Relaxed structures: Al4PAsSb2

One point defect at a time was put into Al4PAsSb2: Sb-on-Al antisite (next to 1 As and 3 P); Sb vacancy (site 1 of 2); Al-on-Sb antisite (site 2 of 2). The perfect cell has 32 atoms. Its lattice was held, and the atoms relaxed.

A neutral Sb-on-Al antisite (next to 1 As and 3 P) in Al4PAsSb2 (R3m), 32-atom cell, spin-polarized, relaxed in r2SCAN (VASP):
{"group": "R3m", "cell": {"a": 8.308, "c": 40.851}, "sites": [["Al", "3a", 0, 0, 0.2549], ["Al", "3a", 0, 0, 0.5022], ["Al", "3a", 0, 0, 0.7415], ["Al", "9b", 0.0004, 0.5002, 0.256], ["Al", "9b", 0.0018, 0.5009, 0.0004], ["Al", "9b", 0.1668, 0.3336, 0.8314], ["Al", "9b", 0.1715, 0.3431, 0.0762], ["As", "3a", 0, 0, 0.9421], ["As", "9b", 0.0006, 0.5003, 0.9403], ["P", "3a", 0, 0, 0.6834], ["P", "9b", 0.1863, 0.3726, 0.0187], ["Sb", "3a", 0, 0, 0.0086], ["Sb", "3a", 0, 0, 0.1896], ["Sb", "3a", 0, 0, 0.4378], ["Sb", "9b", 0.1671, 0.3341, 0.7661], ["Sb", "9b", 0.1693, 0.3387, 0.5241]]}

A neutral Sb-on-Al antisite (next to 1 As and 3 P) in Al4PAsSb2 (R3m), 32-atom cell, spin-polarized, relaxed in PBEsol (VASP):
{"group": "R3m", "cell": {"a": 8.3, "c": 40.8}, "sites": [["Al", "3a", 0, 0, 0.2549], ["Al", "3a", 0, 0, 0.5029], ["Al", "3a", 0, 0, 0.7413], ["Al", "9b", 0.0003, 0.5002, 0.0002], ["Al", "9b", 0.1669, 0.3338, 0.8311], ["Al", "9b", 0.1673, 0.3346, 0.5896], ["Al", "9b", 0.1721, 0.3443, 0.0761], ["As", "3a", 0, 0, 0.9434], ["As", "9b", 0.0005, 0.5002, 0.94], ["P", "3a", 0, 0, 0.6831], ["P", "9b", 0.1862, 0.3725, 0.0184], ["Sb", "3a", 0, 0, 0.0101], ["Sb", "3a", 0, 0, 0.1895], ["Sb", "3a", 0, 0, 0.4383], ["Sb", "9b", 0.1672, 0.3344, 0.7658], ["Sb", "9b", 0.1702, 0.3403, 0.5243]]}

A neutral Sb vacancy (site 1 of 2) in Al4PAsSb2 (R3m), 32-atom cell, spin-polarized, relaxed in r2SCAN (VASP):
{"group": "R3m", "cell": {"a": 8.308, "c": 40.851}, "sites": [["Al", "3a", 0, 0, 0.0003], ["Al", "3a", 0, 0, 0.2454], ["Al", "3a", 0, 0, 0.5009], ["Al", "3a", 0, 0, 0.7638], ["Al", "9b", 0.0002, 0.5001, 0.2427], ["Al", "9b", 0.1669, 0.3337, 0.8348], ["Al", "9b", 0.1693, 0.3386, 0.0863], ["Al", "9b", 0.1957, 0.3913, 0.3344], ["As", "3a", 0, 0, 0.4406], ["As", "9b", 0.169, 0.338, 0.7734], ["P", "3a", 0, 0, 0.1858], ["P", "9b", 0.1667, 0.3334, 0.5176], ["Sb", "3a", 0, 0, 0.9344], ["Sb", "9b", 0.1692, 0.3383, 0.2688], ["Sb", "9b", 0.1712, 0.3425, 0.0213]]}

A neutral Sb vacancy (site 1 of 2) in Al4PAsSb2 (R3m), 32-atom cell, spin-polarized, relaxed in PBEsol (VASP):
{"group": "R3m", "cell": {"a": 8.3, "c": 40.8}, "sites": [["Al", "3a", 0, 0, 0.0008], ["Al", "3a", 0, 0, 0.2453], ["Al", "3a", 0, 0, 0.5012], ["Al", "3a", 0, 0, 0.7628], ["Al", "9b", 0.1667, 0.3334, 0.8348], ["Al", "9b", 0.1667, 0.3335, 0.576], ["Al", "9b", 0.1695, 0.339, 0.0862], ["Al", "9b", 0.1964, 0.3928, 0.3347], ["As", "3a", 0, 0, 0.4408], ["As", "9b", 0.1693, 0.3387, 0.7732], ["P", "3a", 0, 0, 0.1856], ["P", "9b", 0.1668, 0.3335, 0.5175], ["Sb", "3a", 0, 0, 0.9348], ["Sb", "9b", 0.1691, 0.3382, 0.2691], ["Sb", "9b", 0.1725, 0.3451, 0.0212]]}

A neutral Al-on-Sb antisite (site 2 of 2) in Al4PAsSb2 (R3m), 32-atom cell, spin-polarized, relaxed in r2SCAN (VASP):
{"group": "R3m", "cell": {"a": 8.308, "c": 40.851}, "sites": [["Al", "3a", 0, 0, 0.2428], ["Al", "3a", 0, 0, 0.5015], ["Al", "3a", 0, 0, 0.756], ["Al", "3a", 0, 0, 0.9378], ["Al", "3a", 0, 0, 0.9989], ["Al", "9b", 0.0001, 0.5, 0.5011], ["Al", "9b", 0.0018, 0.5009, 0.9992], ["Al", "9b", 0.1676, 0.3352, 0.0896], ["Al", "9b", 0.1742, 0.3483, 0.575], ["As", "3a", 0, 0, 0.4417], ["As", "9b", 0.1668, 0.3336, 0.7743], ["P", "3a", 0, 0, 0.1846], ["P", "9b", 0.0003, 0.5002, 0.184], ["Sb", "3a", 0, 0, 0.6906], ["Sb", "9b", 0.0004, 0.5002, 0.6914], ["Sb", "9b", 0.1679, 0.3357, 0.2674]]}

A neutral Al-on-Sb antisite (site 2 of 2) in Al4PAsSb2 (R3m), 32-atom cell, spin-polarized, relaxed in PBEsol (VASP):
{"group": "R3m", "cell": {"a": 8.3, "c": 40.8}, "sites": [["Al", "3a", 0, 0, 0.2428], ["Al", "3a", 0, 0, 0.5018], ["Al", "3a", 0, 0, 0.756], ["Al", "3a", 0, 0, 0.9383], ["Al", "3a", 0, 0, 0.9994], ["Al", "9b", 0.0017, 0.5008, 0.999], ["Al", "9b", 0.1667, 0.3335, 0.8346], ["Al", "9b", 0.1678, 0.3356, 0.0897], ["Al", "9b", 0.1754, 0.3508, 0.5748], ["As", "3a", 0, 0, 0.4419], ["As", "9b", 0.1669, 0.3337, 0.7743], ["P", "3a", 0, 0, 0.1845], ["P", "9b", 0.0001, 0.5001, 0.1837], ["Sb", "3a", 0, 0, 0.6906], ["Sb", "9b", 0.1669, 0.3337, 0.0249], ["Sb", "9b", 0.1685, 0.3371, 0.2672]]}
